Relaxed structures: GeSi5N8

In GeSi5N8, every Ge atom was replaced by Zr or Hf. Each began in the structure of GeSi5N8, and the atoms and the lattice relaxed within its symmetry.

ZrSi5N8 (I-4), relaxed in PBE:
{"group": "I-4", "cell": {"a": 6.716, "c": 6.659}, "sites": [["N", "8g", 0.0375, 0.7231, 0.3988], ["N", "8g", 0.0421, 0.7569, 0.8293], ["Si", "2c", 0, 0.5, 0.25], ["Si", "8g", 0.1122, 0.253, 0.6219], ["Zr", "2a", 0, 0, 0]]}

HfSi5N8 (I-4), relaxed in PBE:
{"group": "I-4", "cell": {"a": 6.705, "c": 6.655}, "sites": [["Hf", "2a", 0, 0, 0], ["N", "8g", 0.0373, 0.7229, 0.3992], ["N", "8g", 0.0415, 0.758, 0.83], ["Si", "2c", 0, 0.5, 0.25], ["Si", "8g", 0.1126, 0.253, 0.6221]]}

ZrSi5N8 (I-4), held on the lattice of GeSi5N8, relaxed in PBE:
{"group": "I-4", "cell": {"a": 6.539, "c": 6.588}, "sites": [["N", "8g", 0.0343, 0.7261, 0.396], ["N", "8g", 0.0383, 0.7533, 0.8321], ["Si", "2c", 0, 0.5, 0.25], ["Si", "8g", 0.1108, 0.2521, 0.621], ["Zr", "2a", 0, 0, 0]]}
